Crystal record: Gd2Co2NiSi5 (C2/c)

The starting structure is that of Lu2Co3Si5 (C2/c), with Lu replaced by Gd, and the Co on one of its sites replaced by Ni.

Method
VASP relaxed the atoms and the lattice in PBE+U, with PBE PAW potentials (Si, Co, Ni_pv, Gd), a 520 eV cutoff, Gaussian smearing of 0.1 eV, U = 6 eV on Gd f and 4×4×6 k-points along the computed cell's own vectors. The spins are collinear and spin–orbit coupling is left out, so no moment has an orbital part. An atom's moment is the part within a sphere round it, so the atoms' moments needn't add up to the cell's. In a test, a search of spin orders like the one below ended with antiparallel spins for three in four known antiferromagnets, and with parallel ones for seven in eight ferromagnets.

Computing times, on virtual CPUs of a shared server
Method | k-points | Work | Runs | Total CPU time
PBE+U (VASP) | 4×4×6 | 1 cell of 20 atoms, relaxed | 8 | 36 h
A total includes any relaxation, mostly from another method's geometry, and further runs for band edges, spin states, other properties or references, whose cells and meshes can differ.

The PBE+U formation energy is against the pure elements, each relaxed by the same method, and has no fitted corrections. In a test on known compounds, such values lay typically 0.05 eV per atom from measured enthalpies, and over 0.18 in one case of ten. It doesn't show whether the crystal is stable against other compounds.

Structure
The crystal is monoclinic (C2/c). Its 20-atom cell in extended XYZ format, in Å:
20
Lattice="5.4588 -5.7112 -0.0441 5.4588 5.7112 -0.0441 -2.6959 0 4.9005" pbc="T T T"
Si 3.437 3.003 3.631
Si 4.785 -3.003 1.181
Si 3.437 0.11 3.631
Si 4.785 -0.11 1.181
Si 3.437 -3.168 3.631
Si 4.785 3.168 1.181
Si 6.928 -1.196 4.023
Si 8.276 1.196 1.573
Si 1.294 1.196 0.789
Si -0.054 -1.196 3.239
Co 3.31 1.551 1.81
Co 1.962 -1.551 4.26
Co 4.911 -1.551 3.002
Co 6.259 1.551 0.552
Ni 4.785 5.655 1.181
Ni 3.437 -5.655 3.631
Gd 2.167 -1.521 1.275
Gd 7.403 -1.521 1.087
Gd 6.055 1.521 3.538
Gd 0.819 1.521 3.725

Spin moments in μB, in the same order of atoms:
PBE+U: 0.00 0.00 0.00 0.00 0.00 0.00 0.00 0.00 0.00 0.00 0.04 −0.04 −0.04 0.04 0.00 0.00 6.90 6.90 −6.90 −6.90

Results
Property | Method and value
Net spin moment of the 20-atom cell | PBE+U gives 0.00 μB
Formation energy | PBE+U gives −0.748 eV/atom
Volume | PBE+U gives 15.21 Å³ per atom

In PBE+U the state given has antiparallel spins that cancel, and no gap or one of under 0.1 eV. Its spins started with sizes of 7 μB on Gd. The crystal was first relaxed from a start with the spin of Gd opposed to those of the 3d metals, and two other patterns of signs were then tried at that geometry. The lower lay 2 meV per atom of Gd below the first state, so it was relaxed in its turn and is the one given. The first had parallel spins, with a net moment of 28.42 μB for this cell. So small a difference leaves the true order open. The relaxation kept the symmetry of the atoms and their starting spins. Any distortions of under 0.02 Å were then averaged out.